Relaxed structures: TaMoS4

One point defect at a time was put into TaMoS4: S vacancy (site 2 of 4); S vacancy (site 4 of 4); H interstitial. The perfect cell has 24 atoms. Its lattice was held, and the atoms relaxed.

TaMoS4 (R3m), relaxed in r2SCAN+D3(BJ):
{"group": "R3m", "cell": {"a": 3.249, "c": 36.428}, "sites": [["Mo", "3a", 0, 0, 0.5], ["S", "3a", 0, 0, 0.2904], ["S", "3a", 0, 0, 0.3768], ["S", "3a", 0, 0, 0.7914], ["S", "3a", 0, 0, 0.8752], ["Ta", "3a", 0, 0, 0.0003]]}

TaMoS4 (R3m), relaxed in rVV10:
{"group": "R3m", "cell": {"a": 3.294, "c": 36.635}, "sites": [["Mo", "3a", 0, 0, 0.5], ["S", "3a", 0, 0, 0.2899], ["S", "3a", 0, 0, 0.3771], ["S", "3a", 0, 0, 0.7911], ["S", "3a", 0, 0, 0.8756], ["Ta", "3a", 0, 0, 0.0002]]}

TaMoS4 (R3m), relaxed in r2SCAN+D3(BJ)-ATM+SOC:
{"group": "R3m", "cell": {"a": 3.253, "c": 36.826}, "sites": [["Mo", "3a", 0, 0, 0.5], ["S", "3a", 0, 0, 0.1253], ["S", "3a", 0, 0, 0.2082], ["S", "3a", 0, 0, 0.6237], ["S", "3a", 0, 0, 0.7091], ["Ta", "3a", 0, 0, 0.9997]]}

A neutral S vacancy (site 2 of 4) in TaMoS4 (R3m), 24-atom cell, relaxed in r2SCAN+D3(BJ):
{"group": "R3m", "cell": {"a": 6.498, "c": 36.428}, "sites": [["Mo", "3a", 0, 0, 0.9996], ["Mo", "9b", 0.1667, 0.3335, 0.3335], ["S", "3a", 0, 0, 0.1997], ["S", "3a", 0, 0, 0.625], ["S", "3a", 0, 0, 0.7088], ["S", "9b", 0.0005, 0.5002, 0.2118], ["S", "9b", 0.0015, 0.5007, 0.7086], ["S", "9b", 0.0036, 0.5018, 0.1229], ["S", "9b", 0.1677, 0.3355, 0.9581], ["Ta", "3a", 0, 0, 0.5007], ["Ta", "9b", 0.0312, 0.5156, 0.5009]]}

A neutral S vacancy (site 2 of 4) in TaMoS4 (R3m), 24-atom cell, relaxed in rVV10:
{"group": "R3m", "cell": {"a": 6.589, "c": 36.635}, "sites": [["Mo", "3a", 0, 0, 0.9996], ["Mo", "9b", 0.1667, 0.3334, 0.3336], ["S", "3a", 0, 0, 0.1997], ["S", "3a", 0, 0, 0.6247], ["S", "3a", 0, 0, 0.7092], ["S", "9b", 0.0007, 0.5004, 0.2122], ["S", "9b", 0.0016, 0.5008, 0.7091], ["S", "9b", 0.0044, 0.5022, 0.1225], ["S", "9b", 0.1678, 0.3356, 0.9577], ["Ta", "3a", 0, 0, 0.5007], ["Ta", "9b", 0.0315, 0.5157, 0.5008]]}

A neutral S vacancy (site 2 of 4) in TaMoS4 (R3m), 24-atom cell, relaxed in r2SCAN+D3(BJ)-ATM+SOC:
{"group": "R3m", "cell": {"a": 6.506, "c": 36.826}, "sites": [["Mo", "3a", 0, 0, 0.0004], ["Mo", "9b", 0.0001, 0.5001, 0.9999], ["S", "3a", 0, 0, 0.2917], ["S", "3a", 0, 0, 0.3747], ["S", "3a", 0, 0, 0.8007], ["S", "9b", 0.0019, 0.5009, 0.3749], ["S", "9b", 0.167, 0.334, 0.1219], ["S", "9b", 0.1673, 0.3346, 0.6252], ["S", "9b", 0.1685, 0.337, 0.2098], ["Ta", "3a", 0, 0, 0.4992], ["Ta", "9b", 0.1824, 0.3649, 0.8323]]}

A neutral S vacancy (site 4 of 4) in TaMoS4 (R3m), 24-atom cell, relaxed in r2SCAN+D3(BJ):
{"group": "R3m", "cell": {"a": 6.498, "c": 36.428}, "sites": [["Mo", "3a", 0, 0, 0.9999], ["Mo", "9b", 0.1669, 0.3339, 0.3327], ["S", "3a", 0, 0, 0.1243], ["S", "3a", 0, 0, 0.2096], ["S", "3a", 0, 0, 0.7065], ["S", "9b", 0.0006, 0.5003, 0.1235], ["S", "9b", 0.0015, 0.5008, 0.2103], ["S", "9b", 0.0023, 0.5012, 0.6247], ["S", "9b", 0.1698, 0.3396, 0.0416], ["Ta", "3a", 0, 0, 0.5], ["Ta", "9b", 0.0048, 0.5024, 0.5002]]}

A neutral S vacancy (site 4 of 4) in TaMoS4 (R3m), 24-atom cell, relaxed in rVV10:
{"group": "R3m", "cell": {"a": 6.589, "c": 36.635}, "sites": [["Mo", "3a", 0, 0, 0.9999], ["Mo", "9b", 0.1669, 0.3338, 0.3327], ["S", "3a", 0, 0, 0.1235], ["S", "3a", 0, 0, 0.2104], ["S", "3a", 0, 0, 0.7068], ["S", "9b", 0.0007, 0.5003, 0.2106], ["S", "9b", 0.0021, 0.5011, 0.6243], ["S", "9b", 0.1668, 0.3335, 0.4565], ["S", "9b", 0.1696, 0.3393, 0.042], ["Ta", "3a", 0, 0, 0.5], ["Ta", "9b", 0.0013, 0.5007, 0.5002]]}

A neutral S vacancy (site 4 of 4) in TaMoS4 (R3m), 24-atom cell, relaxed in r2SCAN+D3(BJ)-ATM+SOC:
{"group": "R3m", "cell": {"a": 6.506, "c": 36.826}, "sites": [["Mo", "3a", 0, 0, 0.5], ["Mo", "9b", 0.0004, 0.5002, 0.5005], ["S", "3a", 0, 0, 0.2912], ["S", "3a", 0, 0, 0.3749], ["S", "3a", 0, 0, 0.7939], ["S", "9b", 0.0062, 0.5031, 0.792], ["S", "9b", 0.1674, 0.3347, 0.7095], ["S", "9b", 0.1678, 0.3357, 0.6235], ["S", "9b", 0.1678, 0.3357, 0.2081], ["Ta", "3a", 0, 0, 0.0001], ["Ta", "9b", 0.1705, 0.3409, 0.3332]]}

A neutral H interstitial in TaMoS4 (R3m), 24-atom cell, relaxed in r2SCAN+D3(BJ):
{"group": "R3m", "cell": {"a": 6.498, "c": 36.428}, "sites": [["H", "3a", 0, 0, 0.3367], ["Mo", "3a", 0, 0, 0.5033], ["Mo", "9b", 0, 0.5, 0.5033], ["S", "3a", 0, 0, 0.1281], ["S", "3a", 0, 0, 0.2119], ["S", "3a", 0, 0, 0.6271], ["S", "3a", 0, 0, 0.7126], ["S", "9b", 0.0001, 0.5, 0.1281], ["S", "9b", 0.0055, 0.5027, 0.626], ["S", "9b", 0.0057, 0.5028, 0.7137], ["S", "9b", 0.1667, 0.3334, 0.5452], ["Ta", "3a", 0, 0, 0.0031], ["Ta", "9b", 0.0046, 0.5023, 0.0032]]}

A neutral H interstitial in TaMoS4 (R3m), 24-atom cell, relaxed in rVV10:
{"group": "R3m", "cell": {"a": 6.589, "c": 36.635}, "sites": [["H", "3a", 0, 0, 0.3367], ["Mo", "3a", 0, 0, 0.5033], ["Mo", "9b", 0, 0.5, 0.5033], ["S", "3a", 0, 0, 0.1278], ["S", "3a", 0, 0, 0.2122], ["S", "3a", 0, 0, 0.6268], ["S", "3a", 0, 0, 0.713], ["S", "9b", 0.0001, 0.5, 0.1277], ["S", "9b", 0.0057, 0.5029, 0.6256], ["S", "9b", 0.0059, 0.503, 0.7142], ["S", "9b", 0.1667, 0.3333, 0.5456], ["Ta", "3a", 0, 0, 0.0031], ["Ta", "9b", 0.0044, 0.5022, 0.0032]]}

A neutral H interstitial in TaMoS4 (R3m), 24-atom cell, relaxed in r2SCAN+D3(BJ)-ATM+SOC:
{"group": "R3m", "cell": {"a": 6.506, "c": 36.826}, "sites": [["H", "3a", 0, 0, 0.1634], ["Mo", "3a", 0, 0, 0.9967], ["Mo", "9b", 0.1667, 0.3334, 0.33], ["S", "3a", 0, 0, 0.2885], ["S", "3a", 0, 0, 0.3714], ["S", "3a", 0, 0, 0.7879], ["S", "3a", 0, 0, 0.8724], ["S", "9b", 0, 0.5, 0.2886], ["S", "9b", 0.1667, 0.3334, 0.7048], ["S", "9b", 0.1694, 0.3388, 0.2069], ["S", "9b", 0.1695, 0.339, 0.1201], ["Ta", "3a", 0, 0, 0.4969], ["Ta", "9b", 0.1691, 0.3382, 0.8302]]}
